Relaxed structures: CaWO4

In CaWO4, every Ca atom was replaced by Zn, Hg or Pb. Each began in the structure of CaWO4, and the atoms and the lattice relaxed within its symmetry.

CaWO4 (I41/a), relaxed in N12 (VASP):
{"group": "I4_1/a", "origin": 2, "cell": {"a": 5.229, "c": 11.264}, "sites": [["Ca", "4a", 0, 0.25, 0.125], ["O", "16f", 0.1535, 0.0086, 0.7114], ["W", "4b", 0, 0.25, 0.625]]}

ZnWO4 (I41/a), unstable to distortion according to a learned potential, relaxed in N12 (VASP):
{"group": "I4_1/a", "origin": 2, "cell": {"a": 4.8, "c": 11.627}, "sites": [["O", "16f", 0.2194, 0.0068, 0.6998], ["W", "4b", 0, 0.25, 0.625], ["Zn", "4a", 0, 0.25, 0.125]]}

HgWO4 (I41/a), unstable to distortion according to a learned potential, relaxed in PBEsol (our DFT code):
{"group": "I4_1/a", "origin": 2, "cell": {"a": 5.268, "c": 11.122}, "sites": [["Hg", "4a", 0, 0.25, 0.125], ["O", "16f", 0.1559, 0.013, 0.7149], ["W", "4b", 0, 0.25, 0.625]]}

HgWO4 (I41/a), unstable to distortion according to a learned potential, relaxed in r2SCAN (our DFT code):
{"group": "I4_1/a", "origin": 2, "cell": {"a": 5.275, "c": 11.265}, "sites": [["Hg", "4a", 0, 0.25, 0.125], ["O", "16f", 0.1537, 0.0123, 0.7131], ["W", "4b", 0, 0.25, 0.625]]}

HgWO4 (I41/a), unstable to distortion according to a learned potential, relaxed in N12 (VASP):
{"group": "I4_1/a", "origin": 2, "cell": {"a": 5.297, "c": 11.159}, "sites": [["Hg", "4a", 0, 0.25, 0.125], ["O", "16f", 0.1515, 0.014, 0.7142], ["W", "4b", 0, 0.25, 0.625]]}

HgWO4 (I41/a), unstable to distortion according to a learned potential, relaxed in r2SCAN+rVV10 (our DFT code):
{"group": "I4_1/a", "origin": 2, "cell": {"a": 5.245, "c": 11.195}, "sites": [["Hg", "4a", 0, 0.25, 0.125], ["O", "16f", 0.1568, 0.0124, 0.7136], ["W", "4b", 0, 0.25, 0.625]]}

HgWO4 (I41/a), unstable to distortion according to a learned potential, relaxed in vdW-DF-cx (SIESTA):
{"group": "I4_1/a", "origin": 2, "cell": {"a": 5.227, "c": 11.306}, "sites": [["Hg", "4a", 0, 0.25, 0.125], ["O", "16f", 0.1598, 0.0099, 0.7134], ["W", "4b", 0, 0.25, 0.625]]}

PbWO4 (I41/a), relaxed in N12 (VASP):
{"group": "I4_1/a", "origin": 2, "cell": {"a": 5.472, "c": 11.975}, "sites": [["O", "16f", 0.1415, 0.0182, 0.7074], ["Pb", "4a", 0, 0.25, 0.125], ["W", "4b", 0, 0.25, 0.625]]}

PbWO4 (I41/a), relaxed in r2SCAN+rVV10 (our DFT code):
{"group": "I4_1/a", "origin": 2, "cell": {"a": 5.454, "c": 11.923}, "sites": [["O", "16f", 0.144, 0.0185, 0.7081], ["Pb", "4a", 0, 0.25, 0.125], ["W", "4b", 0, 0.25, 0.625]]}

PbWO4 (I41/a), held on the lattice of CaWO4, relaxed in HSE06 (our DFT code):
{"group": "I4_1/a", "origin": 2, "cell": {"a": 5.263, "c": 11.404}, "sites": [["O", "16f", 0.1588, 0.0205, 0.7116], ["Pb", "4a", 0, 0.25, 0.125], ["W", "4b", 0, 0.25, 0.625]]}

PbWO4 (I41/a), held on the lattice of CaWO4, relaxed in PBEsol (our DFT code):
{"group": "I4_1/a", "origin": 2, "cell": {"a": 5.223, "c": 11.252}, "sites": [["O", "16f", 0.1662, 0.0212, 0.7137], ["Pb", "4a", 0, 0.25, 0.125], ["W", "4b", 0, 0.25, 0.625]]}

PbWO4 (I41/a), held on the lattice of CaWO4, relaxed in r2SCAN (our DFT code):
{"group": "I4_1/a", "origin": 2, "cell": {"a": 5.243, "c": 11.341}, "sites": [["O", "16f", 0.1624, 0.0207, 0.7127], ["Pb", "4a", 0, 0.25, 0.125], ["W", "4b", 0, 0.25, 0.625]]}

PbWO4 (I41/a), held on the lattice of CaWO4, relaxed in N12 (VASP):
{"group": "I4_1/a", "origin": 2, "cell": {"a": 5.229, "c": 11.266}, "sites": [["O", "16f", 0.1638, 0.479, 0.713], ["Pb", "4a", 0, 0.25, 0.125], ["W", "4b", 0, 0.25, 0.625]]}

PbWO4 (I41/a), held on the lattice of CaWO4, relaxed in r2SCAN+rVV10 (our DFT code):
{"group": "I4_1/a", "origin": 2, "cell": {"a": 5.217, "c": 11.26}, "sites": [["O", "16f", 0.1652, 0.0212, 0.7135], ["Pb", "4a", 0, 0.25, 0.125], ["W", "4b", 0, 0.25, 0.625]]}
